Computed properties of Ag2CS3 (Cmc21)

This crystal was built from Ag2GeS3 (Cmc21) by replacing Ge by C.

Structure relaxed by PBE in our DFT code. Also run on that structure: the hybrid PBE0 (VASP). Relaxed separately: the machine-learned potential SevenNet-0.

Computing times, on virtual CPUs of a shared Intel Xeon (Granite Rapids) server
Method | k-points | One run
PBE (our DFT code) | 4×4×4 | 84 s on 1 CPU
r2SCAN (our DFT code) | 4×4×4 | 63 s on 1 CPU
PBE0 (VASP) | 2×2×2 | not given
SevenNet-0 | n/a | under 1 s on 1 CPU
One run is the wall time to compute the 12-atom cell from scratch, at fixed geometry with those k-points, plus any analysis of its bands, orbitals and charges, which differs between methods.

An atom moved by 1.9 Å as the cell relaxed, so its bonds may not be those that it was built with. The cell's proportions changed by 41% as it relaxed. The PBE0 k-mesh misses a band edge, which was reached by a step of 0.50 eV along the PBE bands. The formation energy's elemental references include diamond-cubic C and the S8 molecule.

The crystal is orthorhombic (Cmc21). Its primitive cell in extended XYZ format, in Å:
12
Lattice="5.4533 -2.9284 0 5.4533 2.9284 0 0 0 7.6745" pbc="T T T"
S 5.453 0.271 7.483
S 5.453 -0.271 3.645
S 9.427 0.621 5.287
S 1.479 0.621 5.287
S 9.427 -0.621 1.449
S 1.479 -0.621 1.449
C 5.453 1.572 0.9
C 5.453 -1.572 4.737
Ag 7.445 1.281 3.887
Ag 3.462 -1.281 0.05
Ag 3.462 1.281 3.887
Ag 7.445 -1.281 0.05

Property | Method and value
Band gap (eV) | PBE gives 0.26, PBE0 gives 1.86
Formation energy (eV/atom) | PBE gives 0.128, SevenNet-0 gives 0.116
Volume per atom (Å³) | PBE gives 20.43, SevenNet-0 gives 20.69
Bulk modulus (GPa) | PBE gives 26, SevenNet-0 gives 23

The PBE gap is so narrow that the bands may be crossed or inverted.

At 0 K, PBE finds no imaginary vibration at the zone centre. In PBE it is unstable against its elements.